Relaxed structures: SnAu2SbBi2

In SnAu2SbBi2, every Au atom was replaced by Cu, Pd or Ag. Each began in the structure of SnAu2SbBi2, and the atoms and the lattice relaxed within its symmetry.

SnAu2SbBi2 (Cm), relaxed in BEEF-vdW (VASP):
{"group": "Cm", "cell": {"a": 8.339, "b": 4.875, "c": 9.129, "beta": 109.88}, "sites": [["Au", "2a", 0.0115, 0, 0.0266], ["Au", "2a", 0.4897, 0, 0.4771], ["Bi", "2a", 0.1225, 0.5, 0.8675], ["Bi", "2a", 0.3777, 0.5, 0.6291], ["Sb", "2a", 0.3789, 0, 0.1244], ["Sn", "2a", 0.1196, 0, 0.3753]]}

SnCu2SbBi2 (Cm), relaxed in BEEF-vdW (VASP):
{"group": "Cm", "cell": {"a": 7.884, "b": 4.639, "c": 9.009, "beta": 108.94}, "sites": [["Bi", "2a", 0.1254, 0, 0.3788], ["Bi", "2a", 0.3751, 0, 0.1265], ["Cu", "2a", 0.0102, 0.5, 0.529], ["Cu", "2a", 0.4881, 0.5, 0.9657], ["Sb", "2a", 0.1216, 0.5, 0.8708], ["Sn", "2a", 0.3795, 0.5, 0.6292]]}

SnPd2SbBi2 (Cm), relaxed in BEEF-vdW (VASP):
{"group": "Cm", "cell": {"a": 8.315, "b": 4.729, "c": 8.412, "beta": 108.46}, "sites": [["Bi", "2a", 0.1264, 0.5, 0.8746], ["Bi", "2a", 0.3726, 0.5, 0.6236], ["Pd", "2a", 0.0036, 0, 0.0157], ["Pd", "2a", 0.4964, 0, 0.484], ["Sb", "2a", 0.374, 0, 0.1316], ["Sn", "2a", 0.127, 0, 0.3707]]}

SnAg2SbBi2 (Cm), relaxed in BEEF-vdW (VASP):
{"group": "Cm", "cell": {"a": 8.565, "b": 5.008, "c": 8.706, "beta": 109.96}, "sites": [["Ag", "2a", 0.0063, 0.5, 0.5147], ["Ag", "2a", 0.4931, 0.5, 0.9845], ["Bi", "2a", 0.1228, 0, 0.3717], ["Bi", "2a", 0.3775, 0, 0.1292], ["Sb", "2a", 0.1221, 0.5, 0.8755], ["Sn", "2a", 0.3782, 0.5, 0.6244]]}

SnAg2SbBi2 (Cm), relaxed in r2SCAN (VASP):
{"group": "Cm", "cell": {"a": 8.359, "b": 4.924, "c": 8.587, "beta": 110.02}, "sites": [["Ag", "2a", 0.0074, 0, 0.0164], ["Ag", "2a", 0.4936, 0, 0.485], ["Bi", "2a", 0.1217, 0.5, 0.8697], ["Bi", "2a", 0.3775, 0.5, 0.6276], ["Sb", "2a", 0.3791, 0, 0.1267], ["Sn", "2a", 0.1207, 0, 0.3747]]}

SnAg2SbBi2 (Cm), relaxed in HSE06 (our DFT code):
{"group": "Cm", "cell": {"a": 8.562, "b": 4.828, "c": 8.738, "beta": 113.28}, "sites": [["Ag", "2a", 0.0157, 0, 0.0141], ["Ag", "2a", 0.4849, 0, 0.4866], ["Bi", "2a", 0.128, 0.5, 0.8697], ["Bi", "2a", 0.3738, 0.5, 0.6289], ["Sb", "2a", 0.3871, 0, 0.1273], ["Sn", "2a", 0.1105, 0, 0.3735]]}

SnCu2SbBi2 (Cm), held on the lattice of SnAu2SbBi2, relaxed in PBEsol (our DFT code):
{"group": "Cm", "cell": {"a": 7.96, "b": 4.625, "c": 9.211, "beta": 108.17}, "sites": [["Bi", "2a", 0.1303, 0, 0.3907], ["Bi", "2a", 0.3697, 0, 0.116], ["Cu", "2a", 0.0108, 0.5, 0.5341], ["Cu", "2a", 0.4874, 0.5, 0.9588], ["Sb", "2a", 0.1254, 0.5, 0.8728], ["Sn", "2a", 0.3764, 0.5, 0.6277]]}

SnCu2SbBi2 (Cm), held on the lattice of SnAu2SbBi2, relaxed in BEEF-vdW (VASP):
{"group": "Cm", "cell": {"a": 8.32, "b": 4.866, "c": 9.163, "beta": 109.79}, "sites": [["Bi", "2a", 0.1361, 0, 0.3827], ["Bi", "2a", 0.358, 0, 0.1231], ["Cu", "2a", 0.0109, 0.5, 0.5378], ["Cu", "2a", 0.4883, 0.5, 0.9559], ["Sb", "2a", 0.1353, 0.5, 0.8769], ["Sn", "2a", 0.3714, 0.5, 0.6236]]}
